Relaxed structures: ScRhTe

In ScRhTe, a fraction x of the Sc atoms was replaced by Y. Every composition used one cell of 12 atoms with 4 of these sites, and the atoms and the lattice relaxed.

ScRhTe (F-43m), relaxed in HSE06 (VASP):
{"group": "F-43m", "cell": {"a": 6.255}, "sites": [["Rh", "4d", 0.25, 0.25, 0.75], ["Sc", "4a", 0, 0, 0], ["Te", "4b", 0, 0, 0.5]]}

ScRhTe (F-43m), relaxed in PBEsol (Quantum ESPRESSO):
{"group": "F-43m", "cell": {"a": 6.241}, "sites": [["Rh", "4d", 0.25, 0.25, 0.75], ["Sc", "4a", 0, 0, 0], ["Te", "4b", 0, 0, 0.5]]}

ScRhTe (F-43m), relaxed in AM05 (VASP):
{"group": "F-43m", "cell": {"a": 6.225}, "sites": [["Rh", "4d", 0.25, 0.25, 0.75], ["Sc", "4a", 0, 0, 0], ["Te", "4b", 0, 0, 0.5]]}

ScRhTe (F-43m), relaxed in mBEEF (VASP):
{"group": "F-43m", "cell": {"a": 6.247}, "sites": [["Rh", "4d", 0.25, 0.25, 0.75], ["Sc", "4a", 0, 0, 0], ["Te", "4b", 0, 0, 0.5]]}

YSc3Rh4Te4 (P-43m), relaxed in PBEsol (Quantum ESPRESSO):
{"group": "P-43m", "cell": {"a": 6.296}, "sites": [["Rh", "4e", 0.2548, 0.2548, 0.7452], ["Sc", "3c", 0, 0.5, 0.5], ["Te", "1b", 0.5, 0.5, 0.5], ["Te", "3d", 0, 0, 0.5], ["Y", "1a", 0, 0, 0]]}

YSc3Rh4Te4 (P-43m), relaxed in r2SCAN (VASP):
{"group": "P-43m", "cell": {"a": 6.341}, "sites": [["Rh", "4e", 0.2554, 0.2554, 0.7446], ["Sc", "3c", 0, 0.5, 0.5], ["Te", "1b", 0.5, 0.5, 0.5], ["Te", "3d", 0, 0, 0.5], ["Y", "1a", 0, 0, 0]]}

YSc3Rh4Te4 (P-43m), relaxed in mBEEF (VASP):
{"group": "P-43m", "cell": {"a": 6.298}, "sites": [["Rh", "4e", 0.2548, 0.2548, 0.7452], ["Sc", "3c", 0, 0.5, 0.5], ["Te", "1b", 0.5, 0.5, 0.5], ["Te", "3d", 0, 0, 0.5], ["Y", "1a", 0, 0, 0]]}

YScRh2Te2 (P-4m2), relaxed in HSE06 (VASP):
{"group": "P-4m2", "cell": {"a": 4.502, "c": 6.369}, "sites": [["Rh", "2g", 0, 0.5, 0.2382], ["Sc", "1a", 0, 0, 0], ["Te", "1b", 0.5, 0.5, 0], ["Te", "1d", 0, 0, 0.5], ["Y", "1c", 0.5, 0.5, 0.5]]}

YScRh2Te2 (P-4m2), relaxed in PBEsol (Quantum ESPRESSO):
{"group": "P-4m2", "cell": {"a": 4.489, "c": 6.351}, "sites": [["Rh", "2g", 0, 0.5, 0.2391], ["Sc", "1a", 0, 0, 0], ["Te", "1b", 0.5, 0.5, 0], ["Te", "1d", 0, 0, 0.5], ["Y", "1c", 0.5, 0.5, 0.5]]}

YScRh2Te2 (P-4m2), relaxed in AM05 (VASP):
{"group": "P-4m2", "cell": {"a": 4.479, "c": 6.336}, "sites": [["Rh", "2g", 0, 0.5, 0.2389], ["Sc", "1a", 0, 0, 0], ["Te", "1b", 0.5, 0.5, 0], ["Te", "1d", 0, 0, 0.5], ["Y", "1c", 0.5, 0.5, 0.5]]}

YScRh2Te2 (P-4m2), relaxed in mBEEF (VASP):
{"group": "P-4m2", "cell": {"a": 4.495, "c": 6.356}, "sites": [["Rh", "2g", 0, 0.5, 0.2388], ["Sc", "1a", 0, 0, 0], ["Te", "1b", 0.5, 0.5, 0], ["Te", "1d", 0, 0, 0.5], ["Y", "1c", 0.5, 0.5, 0.5]]}

Y3ScRh4Te4 (P-43m), relaxed in PBEsol (Quantum ESPRESSO):
{"group": "P-43m", "cell": {"a": 6.4}, "sites": [["Rh", "4e", 0.2563, 0.2563, 0.2563], ["Sc", "1b", 0.5, 0.5, 0.5], ["Te", "1a", 0, 0, 0], ["Te", "3c", 0, 0.5, 0.5], ["Y", "3d", 0, 0, 0.5]]}

Y3ScRh4Te4 (P-43m), relaxed in r2SCAN (VASP):
{"group": "P-43m", "cell": {"a": 6.452}, "sites": [["Rh", "4e", 0.2573, 0.2573, 0.2573], ["Sc", "1b", 0.5, 0.5, 0.5], ["Te", "1a", 0, 0, 0], ["Te", "3c", 0, 0.5, 0.5], ["Y", "3d", 0, 0, 0.5]]}

Y3ScRh4Te4 (P-43m), relaxed in mBEEF (VASP):
{"group": "P-43m", "cell": {"a": 6.409}, "sites": [["Rh", "4e", 0.2558, 0.2558, 0.2558], ["Sc", "1b", 0.5, 0.5, 0.5], ["Te", "1a", 0, 0, 0], ["Te", "3c", 0, 0.5, 0.5], ["Y", "3d", 0, 0, 0.5]]}

YRhTe (F-43m), relaxed in HSE06 (VASP):
{"group": "F-43m", "cell": {"a": 6.472}, "sites": [["Rh", "4d", 0.25, 0.25, 0.75], ["Te", "4b", 0, 0, 0.5], ["Y", "4a", 0, 0, 0]]}

YRhTe (F-43m), relaxed in PBEsol (Quantum ESPRESSO):
{"group": "F-43m", "cell": {"a": 6.45}, "sites": [["Rh", "4d", 0.25, 0.25, 0.75], ["Te", "4b", 0, 0, 0.5], ["Y", "4a", 0, 0, 0]]}

YRhTe (F-43m), relaxed in AM05 (VASP):
{"group": "F-43m", "cell": {"a": 6.436}, "sites": [["Rh", "4d", 0.25, 0.25, 0.75], ["Te", "4b", 0, 0, 0.5], ["Y", "4a", 0, 0, 0]]}

YRhTe (F-43m), relaxed in mBEEF (VASP):
{"group": "F-43m", "cell": {"a": 6.462}, "sites": [["Rh", "4d", 0.25, 0.25, 0.75], ["Te", "4b", 0, 0, 0.5], ["Y", "4a", 0, 0, 0]]}
